Y3Fe3Co10C2 (P6/mmm)

The starting structure is that of Y3Co13B2 (P6/mmm), with the Co on one of its sites replaced by Fe, and B replaced by C.

Method
VASP relaxed the atoms and the lattice in PBE, with PBE PAW potentials (C, Fe_pv, Co, Y_sv), a 520 eV cutoff, Gaussian smearing of 0.1 eV and 6×6×3 k-points along the computed cell's own vectors. The spins are collinear and spin–orbit coupling is left out, so no moment has an orbital part. An atom's moment is the part within a sphere round it, so the atoms' moments needn't add up to the cell's. In a test, such moments on V to Ni lay typically 0.2 to 0.4 μB from measured ordered moments.

Computing times, on virtual CPUs of a shared server
Method | k-points | Work | Runs | Total CPU time
PBE (VASP) | 6×6×3 | 1 cell of 18 atoms, relaxed | 4 | 4.4 h
A total includes any relaxation, mostly from another method's geometry, and further runs for band edges, spin states, other properties or references, whose cells and meshes can differ.

The PBE formation energy is against the pure elements, each relaxed by the same method, and has no fitted corrections. In a test on known compounds, such values lay typically 0.05 eV per atom from measured enthalpies, and over 0.18 in one case of ten. It doesn't show whether the crystal is stable against other compounds.

Structure
The crystal is hexagonal (P6/mmm). Its 18-atom cell in extended XYZ format, in Å:
18
Lattice="5.021 0 0 -2.5105 4.3484 0 0 0 10.5754" pbc="T T T"
C 0 2.899 0
C 2.511 1.449 0
Fe -1.255 2.174 5.288
Fe 2.511 0 5.288
Fe 1.255 2.174 5.288
Co -1.255 2.174 1.316
Co 2.511 0 1.316
Co 1.255 2.174 1.316
Co -1.255 2.174 9.26
Co 2.511 0 9.26
Co 1.255 2.174 9.26
Co 0 2.899 3.364
Co 2.511 1.449 3.364
Co 2.511 1.449 7.211
Co 0 2.899 7.211
Y 0 0 3.342
Y 0 0 7.234
Y 0 0 0

Spin moments in μB, in the same order of atoms:
PBE: −0.01 −0.01 2.46 2.46 2.46 0.40 0.40 0.40 0.40 0.40 0.40 1.57 1.57 1.57 1.57 −0.26 −0.26 −0.10

Results
Net spin moment of the 18-atom cell: PBE gives 15.09 μB
Formation energy: PBE gives −0.144 eV/atom
Volume: PBE gives 12.83 Å³ per atom

In PBE the state given has parallel spins, and no gap or one of under 0.1 eV. Its spins started with sizes of 3 μB on Fe and 2.5 μB on Co. The crystal was first relaxed from a start with parallel spins, and two other patterns of signs were then tried at that geometry. Both ended with much the same moments as the first. An order that wasn't tried may lie lower. The relaxation kept the symmetry of the atoms and their starting spins. Any distortions of under 0.02 Å were then averaged out.